Relaxed structures: Sc8C3O

One point defect at a time was put into Sc8C3O: O vacancy; Sc vacancy (next to 2 C and 1 O); C interstitial. The perfect cell has 48 atoms. Its lattice was held, and the atoms relaxed.

A neutral O vacancy in Sc8C3O (R-3m), 48-atom cell, relaxed in r2SCAN:
{"group": "R-3m", "cell": {"a": 13.166, "c": 16.277}, "sites": [["C", "18g", 0, 0.2507, 0.5], ["C", "18h", 0.0835, 0.1669, 0.167], ["O", "9d", 0, 0.5, 0.5], ["Sc", "6c", 0, 0, 0.2448], ["Sc", "18h", 0.0001, 0.5, 0.7562], ["Sc", "18h", 0.0821, 0.1642, 0.9095], ["Sc", "18h", 0.0874, 0.1747, 0.4217], ["Sc", "36i", 0.0003, 0.2497, 0.2425]]}

A neutral O vacancy in Sc8C3O (R-3m), 48-atom cell, relaxed in PBEsol:
{"group": "R-3m", "cell": {"a": 13.038, "c": 16.134}, "sites": [["C", "18g", 0, 0.2504, 0.5], ["C", "18h", 0.0834, 0.1668, 0.167], ["O", "9d", 0, 0.5, 0.5], ["Sc", "6c", 0, 0, 0.2451], ["Sc", "18h", 0.0004, 0.5002, 0.7559], ["Sc", "18h", 0.0824, 0.1647, 0.9096], ["Sc", "18h", 0.0871, 0.1742, 0.4217], ["Sc", "36i", 0.0002, 0.2497, 0.2427]]}

A neutral Sc vacancy (next to 2 C and 1 O) in Sc8C3O (R-3m), 48-atom cell, relaxed in r2SCAN:
47
Lattice="6.5831 -3.8008 5.4258 0 7.6015 5.4258 -6.5831 -3.8008 5.4258" pbc="T T T"
Sc -1.631 -0.934 1.464
Sc 1.637 -0.945 1.462
Sc -0.006 1.879 1.464
C 0.015 -1.883 2.692
C 1.639 0.928 2.692
C -1.647 0.951 2.723
Sc 0.01 -0.006 3.958
Sc -1.621 -4.725 6.884
Sc 1.632 -4.748 6.885
Sc -3.298 -1.855 6.898
Sc 0.007 -1.878 6.924
Sc 3.301 -1.906 6.861
Sc -4.863 0.941 6.916
Sc 1.63 0.933 6.924
Sc 4.928 0.961 6.885
Sc -3.247 3.741 6.916
Sc -0.043 3.784 6.898
Sc 3.281 3.766 6.884
O 3.276 -5.686 8.12
C 1.648 -2.864 8.116
C -1.638 -2.816 8.132
C 3.304 0.005 8.116
O 6.563 0.006 8.12
C -4.915 2.838 8.133
C 1.62 2.827 8.132
C -3.427 -0.077 8.263
O 0.143 -0.083 8.257
C -1.647 3.007 8.263
Sc -1.658 -0.898 9.299
Sc -0.051 1.885 9.299
Sc -3.294 -3.763 9.368
Sc 0.004 -3.799 9.392
Sc 3.282 -3.774 9.371
Sc -4.979 -0.988 9.401
Sc 1.701 -0.982 9.393
Sc 4.909 -0.955 9.371
Sc -3.254 1.879 9.353
Sc 3.292 1.896 9.392
Sc 1.611 4.734 9.368
Sc -1.634 4.806 9.401
Sc 0.005 -0.003 12.301
C -1.645 -0.95 13.561
O -3.289 1.899 13.561
C 0 1.9 13.561
Sc 0.007 -1.889 14.797
Sc -1.638 0.946 14.787
Sc 1.639 0.939 14.797

A neutral Sc vacancy (next to 2 C and 1 O) in Sc8C3O (R-3m), 48-atom cell, relaxed in PBEsol:
47
Lattice="6.519 -3.7637 5.3778 0 7.5275 5.3778 -6.519 -3.7637 5.3778" pbc="T T T"
Sc -1.618 -0.924 1.446
Sc 1.623 -0.937 1.448
Sc -0.009 1.863 1.446
C 0.013 -1.865 2.672
C -1.632 0.942 2.699
C 1.621 0.921 2.672
Sc 0.01 -0.006 3.925
Sc -1.609 -4.682 6.824
Sc 1.618 -4.704 6.821
Sc 3.269 -1.887 6.795
Sc -3.273 -1.842 6.837
Sc 4.882 0.951 6.821
Sc 3.25 3.735 6.824
Sc -0.041 3.756 6.837
Sc 0.014 -1.861 6.865
Sc -4.831 0.927 6.856
Sc 1.618 0.919 6.865
Sc -3.218 3.72 6.856
O 3.246 -5.632 8.05
C 1.633 -2.835 8.047
C 3.272 0.003 8.047
O 6.5 0.004 8.05
C -1.623 -2.787 8.059
C -4.864 2.808 8.062
C 1.603 2.799 8.059
C -3.388 -0.074 8.186
O 0.135 -0.078 8.181
C -1.63 2.971 8.186
Sc -1.637 -0.892 9.223
Sc -0.046 1.864 9.223
Sc 0.004 -3.764 9.314
Sc -3.261 -3.733 9.287
Sc 3.249 -3.745 9.286
Sc -4.931 -0.977 9.316
Sc 1.685 -0.973 9.308
Sc 4.868 -0.941 9.286
Sc -3.227 1.863 9.277
Sc 3.262 1.878 9.314
Sc 1.602 4.691 9.287
Sc -1.619 4.758 9.316
Sc 0.007 -0.004 12.187
C -1.63 -0.94 13.438
O -3.257 1.88 13.438
C -0.001 1.881 13.438
Sc 0.004 -1.871 14.667
Sc -1.624 0.938 14.658
Sc 1.622 0.932 14.667

A neutral C interstitial in Sc8C3O (R-3m), 48-atom cell, relaxed in r2SCAN:
{"group": "R-3m", "cell": {"a": 13.166, "c": 16.277}, "sites": [["C", "3b", 0, 0, 0.5], ["C", "18f", 0, 0.25, 0], ["C", "18h", 0.0844, 0.1687, 0.6687], ["O", "3a", 0, 0, 0], ["O", "9e", 0, 0.5, 0], ["Sc", "6c", 0, 0, 0.256], ["Sc", "18h", 0.001, 0.5005, 0.7435], ["Sc", "18h", 0.0791, 0.1582, 0.4133], ["Sc", "18h", 0.0844, 0.1687, 0.924], ["Sc", "36i", 0, 0.2496, 0.258]]}

A neutral C interstitial in Sc8C3O (R-3m), 48-atom cell, relaxed in PBEsol:
{"group": "R-3m", "cell": {"a": 13.038, "c": 16.134}, "sites": [["C", "3b", 0, 0, 0.5], ["C", "18f", 0, 0.2501, 0], ["C", "18h", 0.0844, 0.1688, 0.6687], ["O", "3a", 0, 0, 0], ["O", "9e", 0, 0.5, 0], ["Sc", "6c", 0, 0, 0.2558], ["Sc", "18h", 0.0007, 0.5003, 0.7439], ["Sc", "18h", 0.0795, 0.1589, 0.4133], ["Sc", "18h", 0.0842, 0.1685, 0.9238], ["Sc", "36i", 0.0002, 0.2497, 0.2578]]}
